Relaxed structures: Y3Ni

In Y3Ni, every Ni atom was replaced by Co, Ir or Au. Each began in the structure of Y3Ni, and the atoms and the lattice relaxed within its symmetry.

Y3Ni (Cmcm), unstable to distortion according to a learned potential, relaxed in PBEsol (Quantum ESPRESSO):
{"group": "Cmcm", "cell": {"a": 3.596, "b": 11.821, "c": 9.477}, "sites": [["Ni", "4c", 0, 0.2375, 0.25], ["Y", "4c", 0, 0.0829, 0.75], ["Y", "8f", 0, 0.363, 0.5705]]}

Y3Ni (Cmcm), unstable to distortion according to a learned potential, relaxed in N12 (VASP):
{"group": "Cmcm", "cell": {"a": 3.588, "b": 11.982, "c": 9.6}, "sites": [["Ni", "4c", 0, 0.2386, 0.25], ["Y", "4c", 0, 0.0851, 0.75], ["Y", "8f", 0, 0.3633, 0.5706]]}

Y3Co (Cmcm), unstable to distortion according to a learned potential, relaxed in r2SCAN (VASP):
{"group": "Cmcm", "cell": {"a": 3.661, "b": 12.17, "c": 9.454}, "sites": [["Co", "4c", 0, 0.25, 0.25], ["Y", "4c", 0, 0.0872, 0.75], ["Y", "8f", 0, 0.3587, 0.5739]]}

Y3Co (Cmcm), unstable to distortion according to a learned potential, relaxed in PBEsol (Quantum ESPRESSO):
{"group": "Cmcm", "cell": {"a": 3.634, "b": 11.848, "c": 9.226}, "sites": [["Co", "4c", 0, 0.2483, 0.25], ["Y", "4c", 0, 0.0847, 0.75], ["Y", "8f", 0, 0.3592, 0.5722]]}

Y3Co (Cmcm), unstable to distortion according to a learned potential, relaxed in N12 (VASP):
{"group": "Cmcm", "cell": {"a": 3.63, "b": 11.982, "c": 9.317}, "sites": [["Co", "4c", 0, 0.2482, 0.25], ["Y", "4c", 0, 0.0863, 0.75], ["Y", "8f", 0, 0.3596, 0.5721]]}

Y3Ir (Cmcm), relaxed in PBEsol (Quantum ESPRESSO):
{"group": "Cmcm", "cell": {"a": 3.854, "b": 11.934, "c": 9.022}, "sites": [["Ir", "4c", 0, 0.2529, 0.25], ["Y", "4c", 0, 0.0742, 0.75], ["Y", "8f", 0, 0.3581, 0.5665]]}

Y3Ir (Cmcm), relaxed in N12 (VASP):
{"group": "Cmcm", "cell": {"a": 3.846, "b": 12.028, "c": 9.071}, "sites": [["Ir", "4c", 0, 0.2532, 0.25], ["Y", "4c", 0, 0.0741, 0.75], ["Y", "8f", 0, 0.3574, 0.5649]]}

Y3Au (Cmcm), relaxed in PBEsol (Quantum ESPRESSO):
{"group": "Cmcm", "cell": {"a": 3.656, "b": 12.392, "c": 9.543}, "sites": [["Au", "4c", 0, 0.2464, 0.25], ["Y", "4c", 0, 0.0601, 0.75], ["Y", "8f", 0, 0.3656, 0.5568]]}

Y3Au (Cmcm), relaxed in N12 (VASP):
{"group": "Cmcm", "cell": {"a": 3.657, "b": 12.527, "c": 9.653}, "sites": [["Au", "4c", 0, 0.2485, 0.25], ["Y", "4c", 0, 0.0606, 0.75], ["Y", "8f", 0, 0.3641, 0.5562]]}

Y3Ir (Cmcm), held on the lattice of Y3Ni, relaxed in r2SCAN (VASP):
{"group": "Cmcm", "cell": {"a": 3.603, "b": 12.203, "c": 9.833}, "sites": [["Ir", "4c", 0, 0.2468, 0.25], ["Y", "4c", 0, 0.0804, 0.75], ["Y", "8f", 0, 0.3603, 0.5709]]}

Y3Ir (Cmcm), held on the lattice of Y3Ni, relaxed in PBEsol (Quantum ESPRESSO):
{"group": "Cmcm", "cell": {"a": 3.597, "b": 11.821, "c": 9.477}, "sites": [["Ir", "4c", 0, 0.2446, 0.25], ["Y", "4c", 0, 0.0749, 0.75], ["Y", "8f", 0, 0.3615, 0.5659]]}

Y3Ir (Cmcm), held on the lattice of Y3Ni, relaxed in N12 (VASP):
{"group": "Cmcm", "cell": {"a": 3.588, "b": 11.982, "c": 9.602}, "sites": [["Ir", "4c", 0, 0.246, 0.25], ["Y", "4c", 0, 0.0756, 0.75], ["Y", "8f", 0, 0.3602, 0.5653]]}
